Gd5Al2Sb6 (Pbam)

The starting structure is that of Ca5Ga2Sb6 (Pbam), with Ca replaced by Gd, and Ga replaced by Al.

VASP relaxed the atoms and the lattice in PBE+U, with PBE PAW potentials (Al, Sb, Gd), a 520 eV cutoff, Gaussian smearing of 0.1 eV, U = 6 eV on Gd f and 2×2×6 k-points along the computed cell's own vectors. The spins are collinear and spin–orbit coupling is left out, so no moment has an orbital part. An atom's moment is the part within a sphere round it, so the atoms' moments needn't add up to the cell's. In a test, a search of spin orders like the one below ended with antiparallel spins for three in four known antiferromagnets, and with parallel ones for seven in eight ferromagnets.

Computing times, on virtual CPUs of a shared Intel Xeon server
Method | k-points | Work | Runs | Total CPU time
PBE+U (VASP) | 2×2×6 | 1 cell of 26 atoms, relaxed | 7 | 56 h
A total includes any relaxation, mostly from another method's geometry, and further runs for band edges, spin states, other properties or references, whose cells and meshes can differ.

The PBE+U formation energy is against the pure elements, each relaxed by the same method, and has no fitted corrections. In a test on known compounds, such values lay typically 0.05 eV per atom from measured enthalpies, and over 0.18 in one case of ten. It doesn't show whether the crystal is stable against other compounds.

The crystal is orthorhombic, Pbam (No. 55), with a = 11.591 Å, b = 14.871 Å, c = 4.275 Å. These and the sites are of the conventional cell, and the computed one has 26 atoms.

Element | Site | Position | Spin moment in PBE+U (μB)
Al | 4g | 0.1708, 0.2231, 0 | 0.01
Sb | 4g | 0.4795, 0.3825, 0 | −0.06
Sb | 4h | 0.1724, 0.3381, 1/2 | −0.02
Sb | 4g | 0.3355, 0.0869, 0 | −0.04
Gd | 4h | 0.1520, 0.0132, 1/2 | 7.05
Gd | 2d | 0, 1/2, 1/2 | 7.06
Gd | 4h | 0.4103, 0.2375, 1/2 | 6.98

Property | Method and value
Net spin moment of the 26-atom cell | PBE+U gives 74.89 μB
Formation energy | PBE+U gives −0.766 eV/atom
Volume | PBE+U gives 28.34 Å³ per atom

In PBE+U the state given has parallel spins, and no gap or one of under 0.1 eV. Its spins started with sizes of 7 μB on Gd. The crystal was first relaxed from a start with parallel spins, and two other patterns of signs were then tried at that geometry. The first state is the one given. The nearest other had antiparallel spins that cancel, and lay 4 meV per atom of Gd above it. So small a difference leaves the true order open. The relaxation kept the symmetry of the atoms and their starting spins. Any distortions of under 0.02 Å were then averaged out.